Relaxed structures from a DFT study of Nb on Hf's site in HfS2 (P-3m1)

They can include metastable forms and reference structures, such as a clean host or a free molecule. Learned potentials proposed many of the starting structures, and made any amorphous part.

A periodic cell (Hf17NbS36, charge +1), relaxed in r2SCAN+rVV10:
54
Lattice="10.8913 0 0 5.4457 9.4321 0 0 0 11.7602" pbc="T T T"
Nb 0.002 0.004 0.025
Hf 3.65 0.002 0
Hf 5.454 3.14 0.017
S 10.897 2.036 1.424
S 3.627 2.089 1.433
S 7.276 2.084 1.431
S 9.081 5.24 1.43
S 12.709 5.242 1.435
S 5.445 5.255 1.423
S 7.215 8.415 1.425
S 10.898 8.382 1.437
S 14.576 8.412 1.422
S 1.814 1.048 4.441
S 9.079 1.048 4.44
S 5.447 1.053 4.448
S 3.633 4.19 4.446
S 7.259 4.19 4.446
S 10.893 4.186 4.438
S 5.446 7.339 4.443
S 9.072 7.339 4.442
S 12.713 7.339 4.441
Hf 3.631 0.004 5.879
Hf 7.262 0.001 5.88
Hf 10.891 0.002 5.88
Hf 1.817 3.144 5.879
Hf 5.446 3.146 5.888
Hf 9.077 3.144 5.878
Hf 3.632 6.285 5.88
Hf 7.26 6.285 5.881
Hf 10.893 6.286 5.87
S 3.628 2.096 7.32
S 7.264 2.095 7.319
S 10.892 2.096 7.317
S 5.446 5.243 7.322
S 9.079 5.24 7.311
S 12.706 5.24 7.312
S 7.26 8.384 7.315
S 10.892 8.381 7.309
S 14.524 8.384 7.316
S 1.767 1.016 10.348
S 9.138 1.013 10.344
S 5.45 1.052 10.324
S 3.643 4.189 10.322
S 7.263 4.192 10.324
S 10.898 4.179 10.334
S 9.072 7.346 10.331
S 12.718 7.346 10.323
S 5.448 7.402 10.343
Hf 1.834 3.158 11.754
Hf 9.071 3.154 11.755
Hf 3.626 6.276 11.753
Hf 7.271 6.281 11.754
Hf 10.9 6.291 11.752
Hf 12.695 9.43 11.756

A periodic cell (Hf17NbS36, charge -1, atomic moments summing to 1.4 μB), relaxed in r2SCAN+rVV10:
54
Lattice="10.8913 0 0 5.4457 9.4321 0 0 0 11.7602" pbc="T T T"
Nb 0.006 0.001 0.001
Hf 3.668 6.338 0.027
Hf 7.255 6.304 0
Hf 10.921 6.304 0.02
Hf 12.773 9.43 0.024
S 3.617 2.086 1.433
S 7.261 2.105 1.434
S 10.882 2.082 1.442
S 5.457 5.237 1.444
S 9.08 5.242 1.422
S 12.715 5.226 1.415
S 7.247 8.376 1.442
S 10.885 8.393 1.417
S 14.52 8.379 1.481
S 1.812 1.044 4.443
S 9.079 1.044 4.445
S 10.893 4.191 4.446
S 5.446 7.34 4.444
S 9.075 7.338 4.445
S 12.711 7.338 4.445
S 5.449 1.047 4.452
S 3.632 4.196 4.453
S 7.263 4.194 4.454
Hf 3.627 0.001 5.88
Hf 1.815 3.138 5.879
Hf 5.447 3.143 5.887
Hf 9.079 3.136 5.879
Hf 3.635 6.296 5.881
Hf 7.256 6.296 5.881
Hf 10.894 6.291 5.873
Hf 5.445 9.43 5.88
Hf 12.713 9.43 5.88
S 3.63 2.094 7.315
S 7.262 2.093 7.316
S 10.893 2.091 7.313
S 5.445 5.241 7.316
S 9.075 5.24 7.305
S 12.709 5.238 7.306
S 7.26 8.388 7.315
S 10.891 8.386 7.309
S 14.525 8.387 7.319
S 5.461 1.043 10.346
S 1.828 1.052 10.278
S 9.1 1.056 10.318
S 3.629 4.209 10.341
S 7.263 4.19 10.339
S 10.894 4.198 10.32
S 9.08 7.329 10.322
S 12.73 7.343 10.329
S 5.466 7.351 10.317
Hf 3.575 0.001 11.736
Hf 1.793 3.092 11.732
Hf 5.421 3.134 11.742
Hf 9.092 3.13 11.759

A periodic cell (Hf17NbS36, atomic moments summing to 0.7 μB), relaxed in r2SCAN+rVV10:
54
Lattice="10.8913 0 0 5.4457 9.4321 0 0 0 11.7602" pbc="T T T"
Nb 10.896 0.011 0.009
Hf 3.638 6.301 0.026
Hf 7.272 6.294 0.022
Hf 10.898 6.314 0.01
S 3.616 2.103 1.422
S 7.282 2.102 1.423
S 10.899 2.055 1.412
S 5.447 5.239 1.433
S 9.079 5.229 1.428
S 12.697 5.233 1.426
S 7.24 8.393 1.446
S 10.89 8.395 1.419
S 14.54 8.39 1.437
S 1.818 1.049 4.442
S 9.078 1.048 4.443
S 5.448 1.053 4.444
S 3.633 4.194 4.445
S 7.259 4.194 4.444
S 10.892 4.192 4.439
S 5.447 7.336 4.447
S 9.076 7.338 4.444
S 12.712 7.34 4.442
Hf 0.002 0 5.877
Hf 3.634 0.002 5.877
Hf 7.261 0.002 5.878
Hf 1.816 3.146 5.876
Hf 5.446 3.146 5.881
Hf 9.076 3.146 5.875
Hf 3.632 6.289 5.878
Hf 7.262 6.288 5.879
Hf 10.895 6.289 5.872
S 3.629 2.097 7.312
S 7.262 2.098 7.312
S 10.892 2.097 7.307
S 5.446 5.242 7.316
S 9.08 5.242 7.309
S 12.707 5.24 7.31
S 7.263 8.386 7.312
S 10.893 8.382 7.309
S 14.523 8.386 7.312
S 1.792 1.049 10.316
S 5.446 1.049 10.332
S 9.097 1.047 10.306
S 3.642 4.206 10.322
S 7.258 4.209 10.322
S 10.894 4.207 10.315
S 9.06 7.34 10.325
S 12.718 7.338 10.328
S 5.443 7.393 10.345
Hf 9.072 3.141 11.718
Hf 12.706 3.149 11.717
Hf 3.593 0 11.752
Hf 7.299 0.008 11.752
Hf 5.439 3.125 11.753

A periodic cell (Hf35NbS72, charge +1), relaxed in r2SCAN+rVV10:
108
Lattice="10.8913 -6.2881 -5.8801 0 12.5762 -5.8801 10.8913 6.2881 5.8801" pbc="T T T"
Nb 10.892 6.291 -11.745
S 10.893 -2.117 -7.313
S 9.079 1.043 -7.316
S 12.708 1.043 -7.316
S 7.264 4.193 -7.317
S 10.894 4.194 -7.318
S 14.524 4.193 -7.317
S 5.444 7.34 -7.316
S 9.08 7.336 -7.318
S 12.707 7.335 -7.318
S 16.343 7.34 -7.316
S 3.614 10.491 -7.312
S 7.258 10.482 -7.316
S 10.894 10.48 -7.317
S 14.529 10.482 -7.316
S 18.173 10.492 -7.312
Hf 7.262 0.005 -5.882
Hf 10.894 0.003 -5.887
Hf 5.448 3.144 -5.883
Hf 9.08 3.146 -5.883
Hf 12.708 3.146 -5.883
Hf 3.635 6.285 -5.882
Hf 7.265 6.289 -5.883
Hf 10.893 6.288 -5.876
Hf 14.522 6.289 -5.883
Hf 5.45 9.431 -5.887
Hf 9.079 9.431 -5.883
Hf 12.708 9.431 -5.883
Hf 16.338 9.431 -5.887
S 10.893 -4.26 -4.458
S 10.894 2.089 -4.451
S 7.257 8.388 -4.451
S 14.531 8.388 -4.451
S 1.758 11.563 -4.458
S 20.029 11.563 -4.458
S 9.085 -1.068 -4.448
S 12.702 -1.068 -4.449
S 7.265 2.092 -4.449
S 14.522 2.092 -4.449
S 5.445 5.244 -4.449
S 9.076 5.239 -4.448
S 12.711 5.239 -4.448
S 16.342 5.244 -4.449
S 3.619 8.4 -4.449
S 10.893 8.386 -4.448
S 18.169 8.4 -4.449
S 5.428 11.533 -4.448
S 9.074 11.529 -4.449
S 12.714 11.529 -4.449
S 16.36 11.533 -4.449
S 1.754 1.012 -1.42
S 5.428 1.045 -1.435
S 9.073 1.048 -1.435
S 12.714 1.048 -1.435
S 16.359 1.045 -1.436
S 20.033 1.012 -1.42
S 3.621 4.177 -1.436
S 7.256 4.188 -1.432
S 10.894 4.191 -1.436
S 14.531 4.188 -1.433
S 18.167 4.177 -1.436
S 5.445 7.332 -1.435
S 9.077 7.337 -1.436
S 12.711 7.337 -1.436
S 16.342 7.332 -1.435
S 7.265 10.485 -1.435
S 10.894 10.488 -1.433
S 14.522 10.485 -1.435
S 9.086 13.643 -1.436
S 12.701 13.643 -1.436
S 10.894 16.842 -1.42
Hf 3.644 0.002 -0.004
Hf 7.268 0 -0.001
Hf 10.893 0 -0.002
Hf 14.519 0 -0.002
Hf 18.142 0.002 -0.004
Hf 5.452 3.146 0.006
Hf 9.08 3.146 -0.001
Hf 12.708 3.146 -0.001
Hf 16.336 3.146 0.005
Hf 1.826 3.154 -0.005
Hf 19.961 3.155 -0.005
Hf 3.635 6.293 -0.001
Hf 7.266 6.289 -0.001
Hf 10.894 6.289 -0.006
Hf 14.522 6.288 -0.001
Hf 5.448 9.432 -0.003
Hf 9.079 9.431 -0.001
Hf 12.708 9.431 -0.001
Hf 7.261 12.573 -0.002
Hf 10.894 12.573 0.005
Hf 9.075 15.709 -0.005
Hf 12.713 15.709 -0.004
S 3.615 2.086 1.43
S 7.259 2.094 1.433
S 10.894 2.096 1.433
S 14.529 2.094 1.433
S 18.173 2.087 1.43
S 5.444 5.238 1.433
S 9.08 5.241 1.435
S 12.707 5.241 1.434
S 16.344 5.237 1.432
S 7.263 8.385 1.433
S 10.894 8.383 1.434
S 14.524 8.384 1.433
S 9.079 11.534 1.433
S 12.708 11.534 1.433
S 10.893 14.693 1.43

A periodic cell (Hf35NbS72, charge -1, atomic moments summing to 1.4 μB), relaxed in r2SCAN+rVV10:
108
Lattice="10.8913 -6.2881 -5.8801 0 12.5762 -5.8801 10.8913 6.2881 5.8801" pbc="T T T"
S 10.889 -2.106 -7.32
S 9.082 1.045 -7.311
S 12.706 1.044 -7.313
S 7.265 4.192 -7.31
S 10.896 4.191 -7.308
S 14.524 4.192 -7.313
S 5.448 7.34 -7.311
S 9.079 7.338 -7.308
S 12.711 7.336 -7.31
S 16.345 7.345 -7.313
S 3.623 10.479 -7.32
S 7.259 10.478 -7.313
S 10.894 10.479 -7.313
S 14.536 10.479 -7.313
S 18.177 10.491 -7.311
Hf 9.098 -3.179 -5.88
Hf 7.272 -0.015 -5.881
Hf 10.901 -0.019 -5.872
Hf 5.449 3.143 -5.881
Hf 9.082 3.138 -5.879
Hf 12.714 3.136 -5.876
Hf 3.625 6.301 -5.88
Hf 7.261 6.292 -5.879
Hf 10.897 6.289 -5.878
Hf 14.536 6.29 -5.88
Hf 5.436 9.446 -5.872
Hf 9.075 9.439 -5.876
Hf 12.718 9.439 -5.88
Hf 16.362 9.445 -5.868
Hf 1.799 9.466 -5.88
Hf 20.009 9.503 -5.866
Hf 7.231 12.575 -5.878
Hf 18.235 12.574 -5.866
S 12.706 -1.062 -4.453
S 16.344 5.242 -4.453
S 5.435 11.531 -4.453
S 12.713 11.53 -4.452
S 10.884 -4.203 -4.43
S 9.081 -1.054 -4.449
S 7.264 2.092 -4.45
S 10.895 2.091 -4.446
S 14.525 2.092 -4.449
S 5.446 5.241 -4.449
S 9.079 5.239 -4.447
S 12.713 5.24 -4.448
S 3.63 8.388 -4.448
S 7.261 8.387 -4.446
S 10.897 8.387 -4.448
S 14.53 8.387 -4.449
S 18.161 8.388 -4.446
S 1.805 11.524 -4.43
S 9.076 11.53 -4.449
S 16.346 11.531 -4.446
S 19.968 11.527 -4.397
S 1.82 1.047 -1.484
S 10.905 16.778 -1.451
S 5.442 1.044 -1.434
S 9.075 1.045 -1.428
S 12.712 1.044 -1.431
S 16.353 1.044 -1.428
S 19.984 1.05 -1.45
S 3.628 4.187 -1.434
S 7.258 4.188 -1.432
S 10.891 4.188 -1.433
S 14.528 4.188 -1.435
S 18.159 4.187 -1.432
S 5.445 7.332 -1.428
S 9.075 7.334 -1.433
S 12.71 7.336 -1.434
S 16.343 7.334 -1.432
S 7.263 10.483 -1.431
S 10.893 10.484 -1.434
S 14.524 10.482 -1.431
S 9.083 13.637 -1.428
S 12.708 13.629 -1.431
Nb 0.003 -0.001 0
Hf 3.554 0.001 -0.014
Hf 10.894 -0.001 0
Hf 14.557 0 -0.002
Hf 1.779 3.072 -0.015
Hf 5.426 3.13 -0.012
Hf 9.071 3.135 0
Hf 12.713 3.136 -0.005
Hf 16.352 3.129 -0.008
Hf 3.616 6.259 0.002
Hf 7.253 6.284 0
Hf 10.892 6.286 -0.003
Hf 14.528 6.283 -0.002
Hf 5.449 9.431 0
Hf 9.075 9.438 -0.005
Hf 12.707 9.437 -0.001
Hf 7.282 12.604 -0.003
Hf 10.888 12.594 -0.008
S 3.612 2.083 1.43
S 7.253 2.095 1.433
S 10.894 2.096 1.433
S 14.529 2.097 1.433
S 18.165 2.096 1.44
S 5.443 5.229 1.433
S 9.078 5.238 1.43
S 12.709 5.237 1.427
S 16.34 5.235 1.43
S 7.265 8.383 1.433
S 10.893 8.384 1.427
S 14.524 8.383 1.429
S 9.083 11.531 1.433
S 12.706 11.53 1.431
S 10.9 14.681 1.439

A periodic cell (Hf35NbS72, atomic moments summing to 0.7 μB), relaxed in r2SCAN+rVV10:
108
Lattice="10.8913 -6.2881 -5.8801 0 12.5762 -5.8801 10.8913 6.2881 5.8801" pbc="T T T"
S 10.892 -2.097 -7.333
S 9.076 1.045 -7.313
S 12.709 1.047 -7.316
S 7.262 4.195 -7.315
S 10.893 4.193 -7.312
S 14.523 4.194 -7.317
S 5.441 7.345 -7.319
S 9.076 7.34 -7.318
S 12.708 7.34 -7.317
S 16.344 7.344 -7.317
S 3.605 10.482 -7.314
S 7.253 10.481 -7.32
S 10.892 10.482 -7.321
S 14.529 10.485 -7.319
S 18.174 10.482 -7.313
Hf 7.261 -0.004 -5.878
Hf 10.894 -0.006 -5.885
Hf 14.52 -0.001 -5.878
Hf 9.077 3.145 -5.881
Hf 12.709 3.145 -5.881
Hf 7.256 6.297 -5.887
Hf 10.892 6.294 -5.881
Hf 14.527 6.295 -5.887
Hf 1.82 9.443 -5.851
Hf 5.441 9.447 -5.882
Hf 9.075 9.442 -5.882
Hf 12.71 9.442 -5.882
Hf 16.34 9.447 -5.881
Hf 19.965 9.448 -5.851
S 10.888 -4.249 -4.475
S 9.084 -1.067 -4.458
S 12.701 -1.072 -4.458
S 10.893 2.09 -4.451
S 5.442 5.246 -4.452
S 9.072 5.245 -4.453
S 12.711 5.244 -4.452
S 16.342 5.245 -4.452
S 7.257 8.392 -4.452
S 10.892 8.391 -4.451
S 14.526 8.389 -4.452
S 5.434 11.533 -4.454
S 9.075 11.531 -4.451
S 12.71 11.532 -4.452
S 16.348 11.535 -4.455
S 7.26 2.092 -4.449
S 14.523 2.093 -4.447
S 3.629 8.393 -4.439
S 18.153 8.392 -4.441
S 1.789 11.534 -4.428
S 19.997 11.537 -4.426
S 1.787 1.042 -1.458
S 19.998 1.046 -1.454
S 5.435 1.048 -1.429
S 9.074 1.049 -1.433
S 12.709 1.05 -1.434
S 16.35 1.045 -1.431
S 3.628 4.188 -1.444
S 7.259 4.192 -1.434
S 10.893 4.191 -1.435
S 14.526 4.19 -1.434
S 18.152 4.187 -1.446
S 5.441 7.335 -1.435
S 9.072 7.336 -1.434
S 12.711 7.336 -1.433
S 16.341 7.335 -1.434
S 7.26 10.487 -1.438
S 10.891 10.489 -1.436
S 14.523 10.489 -1.437
S 9.085 13.65 -1.427
S 12.7 13.651 -1.428
S 10.895 16.829 -1.41
Nb 0.003 0.003 0.002
Hf 3.568 0.002 -0.003
Hf 7.24 0 -0.002
Hf 10.892 0.002 -0.003
Hf 14.543 0.004 -0.003
Hf 18.216 0.002 -0.003
Hf 1.817 3.135 -0.036
Hf 5.445 3.136 -0.003
Hf 9.075 3.139 -0.004
Hf 12.709 3.138 -0.003
Hf 16.339 3.132 -0.004
Hf 19.963 3.14 -0.037
Hf 7.256 6.287 0.001
Hf 10.891 6.287 -0.004
Hf 14.527 6.283 0.001
Hf 5.446 9.434 -0.003
Hf 9.075 9.435 -0.005
Hf 12.707 9.436 -0.005
Hf 16.337 9.435 -0.003
Hf 7.264 12.583 -0.007
Hf 10.893 12.584 -0.001
Hf 14.522 12.585 -0.007
S 3.608 2.1 1.425
S 7.255 2.096 1.434
S 10.892 2.098 1.435
S 14.529 2.098 1.436
S 18.178 2.099 1.426
S 5.44 5.238 1.433
S 9.075 5.242 1.431
S 12.708 5.241 1.432
S 16.342 5.234 1.433
S 7.26 8.387 1.431
S 10.891 8.389 1.426
S 14.522 8.386 1.429
S 9.077 11.533 1.429
S 12.71 11.534 1.43
S 10.892 14.677 1.444

A periodic cell (Hf17NbS36, charge +1), relaxed in HSE06:
54
Lattice="10.8913 0 0 5.4457 9.4321 0 0 0 11.7602" pbc="T T T"
Nb 0.003 0.004 0.021
Hf 5.452 3.146 0.021
S 10.899 2.018 1.424
S 3.623 2.089 1.434
S 7.279 2.088 1.431
S 9.075 5.237 1.429
S 12.712 5.242 1.432
S 5.449 5.257 1.432
S 7.201 8.424 1.424
S 10.898 8.381 1.433
S 14.589 8.419 1.418
S 1.817 1.046 4.441
S 5.446 1.05 4.445
S 9.078 1.047 4.442
S 3.635 4.192 4.447
S 7.259 4.193 4.446
S 10.893 4.19 4.438
S 5.447 7.336 4.44
S 9.074 7.339 4.434
S 12.711 7.339 4.436
Hf 1.816 3.145 5.88
Hf 5.447 3.142 5.888
Hf 9.077 3.146 5.879
Hf 7.265 6.29 5.88
Hf 10.891 6.291 5.869
Hf 14.521 6.29 5.879
Hf 5.448 9.43 5.881
Hf 9.079 9.429 5.879
Hf 12.705 9.43 5.88
S 3.627 2.091 7.32
S 7.267 2.092 7.321
S 10.892 2.094 7.318
S 5.448 5.246 7.319
S 9.081 5.243 7.314
S 12.703 5.243 7.312
S 7.262 8.385 7.321
S 10.892 8.381 7.316
S 14.523 8.386 7.32
S 1.753 1.009 10.348
S 9.152 1.005 10.343
S 5.448 1.054 10.326
S 3.638 4.187 10.323
S 7.267 4.193 10.329
S 10.899 4.175 10.328
S 9.067 7.346 10.329
S 12.722 7.344 10.328
S 5.448 7.42 10.342
Hf 10.894 6.285 11.748
Hf 3.645 0.002 11.759
Hf 7.252 0.002 11.757
Hf 9.079 3.147 11.755
Hf 1.829 3.153 11.755
Hf 3.634 6.278 11.754
Hf 7.264 6.288 11.756

A periodic cell (Hf17NbS36, net moment 1 μB), relaxed in HSE06:
54
Lattice="10.8913 0 0 5.4457 9.4321 0 0 0 11.7602" pbc="T T T"
Nb 10.895 0.01 0.004
Hf 7.275 6.297 0.028
Hf 10.894 6.311 0.007
Hf 14.525 6.299 0.031
S 10.896 2.039 1.399
S 3.614 2.104 1.418
S 7.283 2.104 1.421
S 5.449 5.24 1.433
S 9.083 5.226 1.431
S 12.694 5.231 1.428
S 7.232 8.401 1.438
S 10.892 8.394 1.418
S 14.552 8.397 1.429
S 9.077 1.049 4.444
S 1.817 1.051 4.444
S 5.448 1.054 4.445
S 3.635 4.194 4.444
S 7.26 4.194 4.443
S 10.892 4.192 4.438
S 5.446 7.336 4.447
S 9.076 7.337 4.446
S 12.711 7.339 4.442
Hf 0.002 0.001 5.877
Hf 3.634 0.003 5.876
Hf 7.26 0.001 5.877
Hf 5.448 3.147 5.88
Hf 9.076 3.148 5.874
Hf 12.708 3.149 5.875
Hf 3.631 6.287 5.878
Hf 7.26 6.286 5.878
Hf 10.896 6.288 5.873
S 3.63 2.099 7.31
S 7.264 2.097 7.31
S 10.892 2.099 7.305
S 5.445 5.242 7.315
S 9.08 5.243 7.308
S 12.707 5.241 7.311
S 7.264 8.385 7.309
S 10.892 8.382 7.308
S 14.522 8.385 7.31
S 1.786 1.042 10.323
S 5.447 1.047 10.335
S 9.107 1.04 10.316
S 3.642 4.207 10.324
S 7.256 4.212 10.323
S 10.891 4.206 10.314
S 9.061 7.338 10.326
S 12.718 7.335 10.332
S 5.444 7.405 10.36
Hf 9.071 3.143 11.718
Hf 12.704 3.148 11.716
Hf 7.3 0.007 11.755
Hf 5.442 3.128 11.751
Hf 9.039 9.431 11.753

A periodic cell (Hf17NbS36, charge -1, net moment 2 μB), relaxed in HSE06:
54
Lattice="10.8913 0 0 5.4457 9.4321 0 0 0 11.7602" pbc="T T T"
Nb 0.005 0 0
Hf 7.329 0.001 0.028
Hf 9.09 3.132 0
Hf 3.669 6.344 0.028
Hf 7.256 6.302 -0.001
Hf 10.921 6.303 0.027
S 3.615 2.085 1.431
S 7.263 2.108 1.44
S 10.88 2.081 1.442
S 5.459 5.234 1.443
S 9.081 5.242 1.43
S 12.715 5.224 1.419
S 7.244 8.377 1.44
S 10.884 8.395 1.421
S 14.521 8.382 1.486
S 1.818 1.049 4.444
S 9.076 1.049 4.447
S 5.448 1.05 4.444
S 3.634 4.192 4.445
S 7.262 4.191 4.445
S 10.892 4.192 4.442
S 5.447 7.335 4.448
S 9.077 7.336 4.443
S 12.708 7.337 4.446
Hf 0.001 0.001 5.88
Hf 3.633 0 5.879
Hf 7.261 0.001 5.88
Hf 1.816 3.145 5.879
Hf 5.448 3.144 5.883
Hf 9.077 3.145 5.88
Hf 3.631 6.287 5.881
Hf 7.264 6.287 5.88
Hf 10.892 6.288 5.877
S 3.631 2.095 7.314
S 7.263 2.096 7.317
S 10.893 2.097 7.313
S 5.447 5.24 7.317
S 9.079 5.24 7.316
S 12.706 5.24 7.315
S 7.264 8.383 7.312
S 10.892 8.382 7.315
S 14.522 8.384 7.315
S 5.462 1.038 10.34
S 1.825 1.051 10.274
S 9.102 1.055 10.32
S 3.63 4.209 10.34
S 7.263 4.191 10.331
S 10.888 4.2 10.318
S 9.081 7.325 10.319
S 12.73 7.347 10.331
S 5.467 7.352 10.318
Hf 3.571 0 11.732
Hf 1.787 3.088 11.731
Hf 5.423 3.13 11.734

A periodic cell (Hf17NbS36, charge +1), relaxed in DD-RSH-CAM:
54
Lattice="10.8913 0 0 5.4457 9.4321 0 0 0 11.7602" pbc="T T T"
Nb 0.003 0.004 0.021
Hf 3.645 0.001 -0.001
Hf 5.452 3.147 0.021
S 10.899 2.015 1.426
S 3.623 2.089 1.437
S 7.28 2.088 1.434
S 9.075 5.238 1.432
S 12.712 5.243 1.434
S 5.449 5.258 1.435
S 7.199 8.426 1.426
S 10.899 8.381 1.436
S 14.592 8.42 1.419
S 1.817 1.047 4.439
S 9.078 1.047 4.44
S 5.446 1.05 4.443
S 3.635 4.192 4.444
S 7.259 4.193 4.443
S 10.892 4.19 4.434
S 5.447 7.336 4.438
S 9.074 7.338 4.431
S 12.71 7.338 4.434
Hf 1.816 3.145 5.88
Hf 5.448 3.143 5.888
Hf 9.077 3.147 5.879
Hf 7.265 6.29 5.88
Hf 10.891 6.291 5.869
Hf 14.521 6.29 5.879
Hf 5.448 9.43 5.881
Hf 9.079 9.429 5.879
Hf 12.705 9.43 5.88
S 3.627 2.091 7.322
S 7.267 2.092 7.323
S 10.892 2.094 7.32
S 5.448 5.246 7.322
S 9.081 5.243 7.317
S 12.703 5.243 7.315
S 7.262 8.385 7.323
S 10.892 8.38 7.318
S 14.523 8.386 7.322
S 1.751 1.007 10.347
S 9.154 1.003 10.342
S 5.448 1.054 10.323
S 3.638 4.187 10.32
S 7.267 4.193 10.326
S 10.899 4.175 10.325
S 9.067 7.346 10.326
S 12.722 7.344 10.325
S 5.448 7.423 10.34
Hf 10.894 6.285 11.747
Hf 7.253 0.002 11.757
Hf 9.079 3.147 11.755
Hf 1.828 3.153 11.755
Hf 3.634 6.278 11.754
Hf 7.264 6.288 11.756

A periodic cell (Hf17NbS36, net moment 1 μB), relaxed in DD-RSH-CAM:
54
Lattice="10.8913 0 0 5.4457 9.4321 0 0 0 11.7602" pbc="T T T"
Nb 10.895 0.01 0.004
Hf 7.275 6.298 0.029
Hf 10.894 6.311 0.008
Hf 14.524 6.299 0.032
S 10.897 2.035 1.399
S 3.614 2.105 1.422
S 7.282 2.104 1.426
S 5.449 5.239 1.436
S 9.084 5.224 1.433
S 12.693 5.23 1.431
S 7.23 8.404 1.439
S 10.893 8.395 1.421
S 14.554 8.4 1.431
S 9.077 1.048 4.44
S 1.817 1.05 4.44
S 5.448 1.054 4.441
S 3.635 4.194 4.441
S 7.26 4.193 4.44
S 10.893 4.192 4.436
S 5.445 7.336 4.443
S 9.076 7.337 4.443
S 12.712 7.339 4.438
Hf 0.002 0.001 5.877
Hf 3.634 0.004 5.876
Hf 7.26 0.001 5.877
Hf 1.817 3.148 5.875
Hf 5.447 3.146 5.881
Hf 9.076 3.147 5.874
Hf 3.631 6.288 5.878
Hf 7.26 6.287 5.878
Hf 10.896 6.288 5.873
S 3.63 2.099 7.314
S 7.264 2.097 7.314
S 10.893 2.099 7.308
S 5.445 5.242 7.318
S 9.08 5.243 7.31
S 12.708 5.241 7.314
S 7.264 8.386 7.312
S 10.892 8.382 7.311
S 14.522 8.386 7.313
S 1.783 1.039 10.321
S 5.447 1.047 10.331
S 9.11 1.037 10.312
S 3.643 4.208 10.32
S 7.256 4.213 10.32
S 10.89 4.205 10.312
S 9.061 7.338 10.323
S 12.718 7.336 10.329
S 5.443 7.409 10.359
Hf 9.07 3.14 11.717
Hf 12.705 3.147 11.715
Hf 3.593 0 11.753
Hf 7.301 0.009 11.755
Hf 5.442 3.128 11.751

A periodic cell (Hf17NbS36, charge -1, net moment 2 μB), relaxed in DD-RSH-CAM:
54
Lattice="10.8913 0 0 5.4457 9.4321 0 0 0 11.7602" pbc="T T T"
Nb 0.005 0.001 0
Hf 7.332 0 0.027
Hf 9.091 3.129 0
Hf 3.669 6.344 0.028
Hf 7.255 6.305 -0.001
Hf 10.921 6.303 0.025
S 3.616 2.085 1.429
S 7.263 2.108 1.439
S 10.883 2.078 1.434
S 5.459 5.234 1.442
S 9.083 5.242 1.427
S 12.716 5.223 1.417
S 7.24 8.382 1.433
S 10.884 8.398 1.417
S 14.526 8.383 1.478
S 1.814 1.046 4.444
S 5.449 1.047 4.449
S 9.079 1.045 4.445
S 10.893 4.192 4.447
S 5.445 7.339 4.444
S 9.076 7.337 4.446
S 12.71 7.338 4.445
S 3.631 4.195 4.45
S 7.263 4.193 4.451
Hf 3.628 0.001 5.88
Hf 1.816 3.14 5.88
Hf 5.446 3.143 5.884
Hf 9.079 3.138 5.88
Hf 3.634 6.293 5.88
Hf 7.258 6.294 5.88
Hf 10.894 6.29 5.876
Hf 5.446 9.431 5.88
Hf 12.712 9.431 5.88
S 3.631 2.095 7.314
S 7.262 2.094 7.315
S 10.894 2.093 7.313
S 5.446 5.24 7.315
S 9.076 5.24 7.308
S 12.71 5.239 7.309
S 7.261 8.387 7.315
S 10.892 8.386 7.311
S 14.525 8.386 7.318
S 1.821 1.049 10.282
S 5.462 1.036 10.344
S 9.106 1.051 10.327
S 3.629 4.21 10.342
S 7.263 4.191 10.333
S 10.889 4.2 10.319
S 9.082 7.325 10.319
S 12.73 7.346 10.331
S 5.464 7.356 10.326
Hf 3.569 -0.001 11.733
Hf 1.788 3.087 11.731
Hf 5.424 3.131 11.736
